Relaxed structures: Cs2AgBiBr6

Hydrostatic pressure was applied to Cs2AgBiBr6. The atoms and the lattice relaxed at each pressure.

Cs2AgBiBr6 (Fm-3m), relaxed in r2SCAN (VASP):
{"group": "Fm-3m", "cell": {"a": 11.341}, "sites": [["Ag", "4b", 0, 0, 0.5], ["Bi", "4a", 0, 0, 0], ["Br", "24e", 0, 0, 0.2519], ["Cs", "8c", 0.25, 0.25, 0.25]]}

Cs2AgBiBr6 (Fm-3m), relaxed in MS2 (VASP):
{"group": "Fm-3m", "cell": {"a": 11.313}, "sites": [["Ag", "4b", 0, 0, 0.5], ["Bi", "4a", 0, 0, 0], ["Br", "24e", 0, 0, 0.252], ["Cs", "8c", 0.25, 0.25, 0.25]]}

Cs2AgBiBr6 (Fm-3m), relaxed in vdW-DF2 (SIESTA):
{"group": "Fm-3m", "cell": {"a": 11.579}, "sites": [["Ag", "4b", 0, 0, 0.5], ["Bi", "4a", 0, 0, 0], ["Br", "24e", 0, 0, 0.2527], ["Cs", "8c", 0.25, 0.25, 0.25]]}

Cs2AgBiBr6 (Fm-3m), at 1.5 GPa, relaxed in r2SCAN (VASP):
{"group": "Fm-3m", "cell": {"a": 11.146}, "sites": [["Ag", "4b", 0, 0, 0.5], ["Bi", "4a", 0, 0, 0], ["Br", "24e", 0, 0, 0.2533], ["Cs", "8c", 0.25, 0.25, 0.25]]}

Cs2AgBiBr6 (Fm-3m), at 1.5 GPa, relaxed in MS2 (VASP):
{"group": "Fm-3m", "cell": {"a": 11.117}, "sites": [["Ag", "4b", 0, 0, 0.5], ["Bi", "4a", 0, 0, 0], ["Br", "24e", 0, 0, 0.2535], ["Cs", "8c", 0.25, 0.25, 0.25]]}

Cs2AgBiBr6 (Fm-3m), at 1.5 GPa, relaxed in vdW-DF2 (SIESTA):
{"group": "Fm-3m", "cell": {"a": 11.392}, "sites": [["Ag", "4b", 0, 0, 0.5], ["Bi", "4a", 0, 0, 0], ["Br", "24e", 0, 0, 0.2538], ["Cs", "8c", 0.25, 0.25, 0.25]]}

Cs2AgBiBr6 (Fm-3m), at 3 GPa, relaxed in r2SCAN (VASP):
{"group": "Fm-3m", "cell": {"a": 10.995}, "sites": [["Ag", "4b", 0, 0, 0.5], ["Bi", "4a", 0, 0, 0], ["Br", "24e", 0, 0, 0.2542], ["Cs", "8c", 0.25, 0.25, 0.25]]}

Cs2AgBiBr6 (Fm-3m), at 3 GPa, relaxed in MS2 (VASP):
{"group": "Fm-3m", "cell": {"a": 10.966}, "sites": [["Ag", "4b", 0, 0, 0.5], ["Bi", "4a", 0, 0, 0], ["Br", "24e", 0, 0, 0.2544], ["Cs", "8c", 0.25, 0.25, 0.25]]}

Cs2AgBiBr6 (Fm-3m), at 3 GPa, relaxed in vdW-DF2 (SIESTA):
{"group": "Fm-3m", "cell": {"a": 11.238}, "sites": [["Ag", "4b", 0, 0, 0.5], ["Bi", "4a", 0, 0, 0], ["Br", "24e", 0, 0, 0.2545], ["Cs", "8c", 0.25, 0.25, 0.25]]}

Cs2AgBiBr6 (Fm-3m), at 6 GPa, relaxed in r2SCAN (VASP):
{"group": "Fm-3m", "cell": {"a": 10.765}, "sites": [["Ag", "4b", 0, 0, 0.5], ["Bi", "4a", 0, 0, 0], ["Br", "24e", 0, 0, 0.2553], ["Cs", "8c", 0.25, 0.25, 0.25]]}

Cs2AgBiBr6 (Fm-3m), at 6 GPa, relaxed in MS2 (VASP):
{"group": "Fm-3m", "cell": {"a": 10.734}, "sites": [["Ag", "4b", 0, 0, 0.5], ["Bi", "4a", 0, 0, 0], ["Br", "24e", 0, 0, 0.2555], ["Cs", "8c", 0.25, 0.25, 0.25]]}

Cs2AgBiBr6 (Fm-3m), at 6 GPa, relaxed in vdW-DF2 (SIESTA):
{"group": "Fm-3m", "cell": {"a": 10.999}, "sites": [["Ag", "4b", 0, 0, 0.5], ["Bi", "4a", 0, 0, 0], ["Br", "24e", 0, 0, 0.2554], ["Cs", "8c", 0.25, 0.25, 0.25]]}
